Relaxed structures: TiN

In TiN, one Ti atom in 27 was replaced by Pd or Pt. All runs used one cell of 54 atoms, in which the atoms and the lattice relaxed.

TiN (Fm-3m), relaxed in HISS:
{"group": "Fm-3m", "cell": {"a": 4.193}, "sites": [["N", "4b", 0, 0, 0.5], ["Ti", "4a", 0, 0, 0]]}

Pd substituting for Ti in TiN (Fm-3m), 1 in 27, relaxed in r2SCAN:
54
Lattice="-0.0003 6.3826 6.365 6.3646 0 6.3647 6.3646 6.3824 -0.0001" pbc="T T T"
Ti 2.094 0.023 2.08
N 2.124 2.141 2.11
Ti 2.144 4.255 2.13
N 4.255 4.268 2.1
Ti 6.367 4.284 2.105
N 6.367 6.433 2.257
Ti 2.125 2.134 4.23
N 4.245 2.14 4.231
N 2.114 4.269 4.241
Ti 4.225 4.255 4.211
N 6.367 4.251 4.222
N 4.236 6.386 4.223
N 8.497 6.386 4.223
N 6.367 8.516 4.223
Ti 4.275 0.023 4.261
Ti 6.367 2.109 4.275
Ti 6.367 6.377 4.297
Ti 4.288 2.109 6.353
Ti 8.446 2.109 6.353
N 6.367 2.236 6.353
Ti 2.119 4.284 6.353
N 4.235 4.251 6.353
Ti 6.367 4.324 6.353
N 8.498 4.251 6.353
Ti 10.615 4.284 6.353
N 2.27 6.433 6.353
Ti 4.31 6.377 6.353
N 6.367 6.385 6.353
Ti 8.423 6.377 6.353
N 10.463 6.433 6.353
Ti 6.367 8.418 6.353
N 4.237 8.516 6.353
N 8.496 8.516 6.353
N 6.367 10.383 6.353
Pd 6.367 12.368 6.353
Ti 6.367 2.109 8.431
Ti 6.367 6.377 8.41
Ti 10.639 6.406 8.445
N 6.367 4.251 8.485
N 4.237 6.386 8.483
N 8.497 6.386 8.483
Ti 4.244 8.516 8.476
N 6.367 8.516 8.483
Ti 8.489 8.516 8.476
N 10.61 8.523 8.475
Ti 10.59 10.638 8.495
N 8.478 10.651 8.465
N 6.367 6.433 10.45
Ti 6.367 4.284 10.601
Ti 8.459 6.406 10.626
N 8.488 8.523 10.596
Ti 10.609 8.516 10.595
Ti 8.508 10.638 10.576
N 10.62 10.651 10.606

Pd substituting for Ti in TiN (Fm-3m), 1 in 27, relaxed in PBEsol:
54
Lattice="0.0002 6.3392 6.3214 6.3215 -0.0001 6.3216 6.3216 6.3395 -0.0002" pbc="T T T"
Ti 2.085 0.024 2.07
N 2.108 2.125 2.094
Ti 2.128 4.226 2.114
N 4.227 4.241 2.085
Ti 6.324 4.249 2.094
N 6.324 6.389 2.23
Ti 4.241 0.024 4.227
Ti 2.112 2.119 4.2
N 4.218 2.125 4.204
Ti 6.324 2.099 4.24
N 2.099 4.241 4.213
Ti 4.198 4.225 4.184
N 6.324 4.223 4.194
N 4.209 6.343 4.195
N 8.439 6.343 4.195
N 6.324 8.458 4.195
Ti 6.324 6.333 4.264
Ti 4.253 2.099 6.31
Ti 8.395 2.1 6.31
N 6.324 2.214 6.309
N 4.208 4.224 6.31
N 8.44 4.224 6.31
Ti 10.54 4.25 6.31
Ti 2.107 4.251 6.31
Ti 6.324 4.29 6.31
Ti 4.278 6.334 6.31
N 6.324 6.339 6.309
Ti 8.37 6.333 6.31
N 2.243 6.388 6.309
N 10.404 6.389 6.309
Ti 6.324 8.361 6.31
N 4.21 8.458 6.31
N 8.439 8.458 6.31
N 6.325 10.323 6.308
Pd 6.319 12.29 6.315
Ti 6.324 2.1 8.379
N 6.324 4.224 8.426
N 4.209 6.343 8.424
Ti 6.324 6.334 8.356
N 8.439 6.343 8.424
Ti 10.563 6.363 8.393
Ti 4.214 8.459 8.42
N 6.324 8.458 8.424
Ti 8.434 8.459 8.419
N 10.54 8.464 8.415
N 8.421 10.581 8.406
Ti 10.52 10.565 8.435
N 6.325 6.388 10.39
Ti 6.324 4.25 10.528
Ti 8.406 6.363 10.549
N 8.43 8.464 10.525
Ti 10.536 8.459 10.521
Ti 8.45 10.565 10.506
N 10.549 10.581 10.534

Pd substituting for Ti in TiN (Fm-3m), 1 in 27, relaxed in HSE06:
54
Lattice="-0.0001 6.3456 6.3289 6.3294 -0.0005 6.3293 6.329 6.3456 -0.0001" pbc="T T T"
Ti 2.072 0.022 2.058
N 2.113 2.128 2.099
Ti 4.215 2.128 2.104
Ti 2.148 4.222 2.134
N 4.238 4.244 2.081
Ti 6.331 4.269 2.097
N 6.331 6.393 2.257
Ti 4.261 0.022 4.248
Ti 2.119 2.129 4.2
N 4.22 2.128 4.206
N 2.095 4.244 4.224
Ti 4.186 4.223 4.172
N 6.331 4.225 4.198
N 4.212 6.348 4.198
N 8.451 6.348 4.198
N 6.331 8.466 4.198
Ti 6.331 2.088 4.265
Ti 6.332 6.342 4.296
Ti 4.28 2.087 6.318
Ti 8.383 2.087 6.318
N 6.331 2.234 6.317
N 4.212 4.225 6.317
N 8.451 4.225 6.318
Ti 2.113 4.268 6.317
Ti 6.332 4.323 6.317
Ti 10.552 4.269 6.318
Ti 4.311 6.343 6.317
Ti 8.352 6.343 6.317
N 2.272 6.393 6.317
N 6.331 6.353 6.317
N 10.392 6.393 6.317
Ti 6.332 8.36 6.317
N 4.212 8.466 6.317
N 8.451 8.466 6.317
N 6.331 10.312 6.317
Pd 6.336 12.292 6.32
Ti 6.332 6.342 8.338
Ti 6.331 2.087 8.37
N 6.332 4.225 8.437
N 4.212 6.348 8.437
N 8.451 6.348 8.437
Ti 10.591 6.367 8.387
N 6.331 8.466 8.436
Ti 8.449 8.473 8.434
N 10.55 8.474 8.428
N 8.424 10.589 8.411
Ti 10.515 10.568 8.463
N 6.331 6.393 10.377
Ti 6.332 4.269 10.538
N 8.443 8.473 10.535
Ti 10.544 8.473 10.53
Ti 8.477 10.567 10.501
Ti 8.4 6.367 10.578
N 10.567 10.589 10.553

Pd substituting for Ti in TiN (Fm-3m), 1 in 27, relaxed in HISS:
54
Lattice="0.0005 6.3249 6.3088 6.3096 -0.0002 6.3095 6.3098 6.3256 -0.0003" pbc="T T T"
Ti 2.061 0.022 2.047
N 2.11 2.126 2.096
Ti 4.205 2.118 2.094
Ti 2.151 4.212 2.137
N 4.231 4.227 2.069
Ti 6.312 4.262 2.097
N 6.312 6.373 2.257
Ti 4.163 4.211 4.149
Ti 4.253 0.022 4.24
Ti 2.11 2.12 4.19
N 4.204 2.125 4.19
N 2.083 4.228 4.216
N 6.312 4.212 4.185
N 4.199 6.326 4.184
N 8.426 6.326 4.183
N 6.312 8.439 4.184
Ti 6.312 2.077 4.263
Ti 6.313 6.323 4.291
Ti 4.277 2.074 6.298
Ti 8.347 2.075 6.298
N 6.312 2.233 6.297
N 4.199 4.211 6.297
N 8.425 4.212 6.297
Ti 2.113 4.26 6.297
Ti 6.313 4.316 6.298
Ti 10.511 4.26 6.298
Ti 4.306 6.323 6.296
N 6.312 6.338 6.297
Ti 8.319 6.324 6.296
N 2.272 6.373 6.297
N 10.353 6.373 6.297
Ti 6.312 8.336 6.297
N 4.199 8.438 6.297
N 8.426 8.439 6.297
N 6.313 10.27 6.297
Pd 6.312 12.248 6.3
Ti 6.311 2.074 8.333
Ti 6.312 6.322 8.305
N 6.312 4.211 8.411
N 4.199 6.326 8.411
N 8.425 6.326 8.411
Ti 10.563 6.347 8.355
N 6.312 8.438 8.41
Ti 8.42 8.443 8.404
N 10.514 8.451 8.405
Ti 10.473 10.537 8.445
N 8.393 10.553 8.378
N 6.313 6.373 10.338
Ti 6.313 4.26 10.498
Ti 8.37 6.346 10.55
N 8.42 8.45 10.498
Ti 10.515 8.444 10.499
Ti 8.461 10.535 10.458
N 10.541 10.553 10.525

Pt substituting for Ti in TiN (Fm-3m), 1 in 27, relaxed in r2SCAN:
{"group": "Fm-3m", "cell": {"a": 12.741}, "sites": [["N", "4b", 0, 0, 0.5], ["N", "24e", 0, 0, 0.1744], ["N", "32f", 0.166, 0.166, 0.166], ["N", "48i", 0, 0.1665, 0.3335], ["Pt", "4a", 0, 0, 0], ["Ti", "24e", 0, 0, 0.3385], ["Ti", "32f", 0.168, 0.168, 0.332], ["Ti", "48h", 0, 0.1669, 0.1669]]}

Pt substituting for Ti in TiN (Fm-3m), 1 in 27, relaxed in PBEsol:
{"group": "Fm-3m", "cell": {"a": 12.65}, "sites": [["N", "4b", 0, 0, 0.5], ["N", "24e", 0, 0, 0.1722], ["N", "32f", 0.166, 0.166, 0.166], ["N", "48i", 0, 0.1662, 0.3338], ["Pt", "4a", 0, 0, 0], ["Ti", "24e", 0, 0, 0.3377], ["Ti", "32f", 0.1678, 0.1678, 0.3322], ["Ti", "48h", 0, 0.1677, 0.1677]]}

Pt substituting for Ti in TiN (Fm-3m), 1 in 27, relaxed in HSE06:
{"group": "Fm-3m", "cell": {"a": 12.676}, "sites": [["N", "4b", 0, 0, 0.5], ["N", "24e", 0, 0, 0.1816], ["N", "32f", 0.1662, 0.1662, 0.1662], ["N", "48i", 0, 0.1673, 0.3327], ["Pt", "4a", 0, 0, 0], ["Ti", "24e", 0, 0, 0.3412], ["Ti", "32f", 0.1681, 0.1681, 0.3319], ["Ti", "48h", 0, 0.1637, 0.1637]]}

Pt substituting for Ti in TiN (Fm-3m), 1 in 27, relaxed in HISS:
{"group": "Fm-3m", "cell": {"a": 12.635}, "sites": [["N", "4b", 0, 0, 0.5], ["N", "24e", 0, 0, 0.1823], ["N", "32f", 0.1664, 0.1664, 0.1664], ["N", "48i", 0, 0.1673, 0.3327], ["Pt", "4a", 0, 0, 0], ["Ti", "24e", 0, 0, 0.3414], ["Ti", "32f", 0.168, 0.168, 0.332], ["Ti", "48h", 0, 0.1634, 0.1634]]}
